Crystal record: ScAsSe (Pnma)

The starting structure is a calculated one from the Alexandria database (agm002313875).

HSE06: hybrid DFT (our DFT code), gave the structure
r2SCAN: meta-GGA DFT (our DFT code), relaxed for itself
PET-OMAD-S: machine-learned potential, relaxed for itself
r2SCAN+D3(BJ)-ATM: meta-GGA DFT (our DFT code), relaxed for itself

Computing times, on virtual CPUs of a shared AMD EPYC server
Method | k-points | One run
HSE06 (our DFT code) | 4×7×3 | 50 s on 4 CPUs
HSE06 (VASP) | 3×4×2 | not given
r2SCAN (our DFT code) | 4×7×3 | 67 s on 1 CPU
r2SCAN+D3(BJ)-ATM (our DFT code) | 4×7×3 | 41 s on 1 CPU
TASK (VASP) | 4×7×3 | not given
HISS (our DFT code) | 3×4×2 | 68 s on 2 CPUs
PET-OMAD-S | n/a | under 1 s on 1 CPU
One run is the wall time to compute the 12-atom cell from scratch, at fixed geometry with those k-points, plus any analysis of its bands, orbitals and charges, which differs between methods. Semilocal runs correct the energies, forces and stresses of HSE06 (VASP) and HISS (our DFT code) for a coarse k-mesh, and a single run's time leaves them out.

Band gap (eV): HSE06 gives 0.40, r2SCAN gives 0.19, r2SCAN+D3(BJ)-ATM gives 0.17
Formation energy (eV/atom): HSE06 gives −1.377, r2SCAN gives −1.377, PET-OMAD-S gives −1.291, r2SCAN+D3(BJ)-ATM gives −1.412
Volume per atom (Å³): HSE06 gives 19.56, r2SCAN gives 19.80, PET-OMAD-S gives 19.04, r2SCAN+D3(BJ)-ATM gives 19.50
Bulk modulus (GPa): PET-OMAD-S gives 87
Shear modulus (GPa): PET-OMAD-S gives 59
Debye temperature from elasticity (K): PET-OMAD-S gives 393
Highest TO phonon at Γ (cm⁻¹): PET-OMAD-S gives 286

In HSE06 the gap is indirect; the conduction edge is mainly Sc d.

At 0 K, PBEsol in our DFT code finds no imaginary vibration at the zone centre.

data_ScAsSe
_symmetry_space_group_name_H-M 'Pnma'
_symmetry_Int_Tables_number 62
_cell_length_a 6.929
_cell_length_b 3.705
_cell_length_c 9.146
_cell_angle_alpha 90
_cell_angle_beta 90
_cell_angle_gamma 90
loop_
_atom_site_label
_atom_site_fract_x
_atom_site_fract_y
_atom_site_fract_z
Sc1 0.2214 0.25 0.8365
As1 0.1071 0.25 0.5409
Se1 0.0777 0.25 0.1527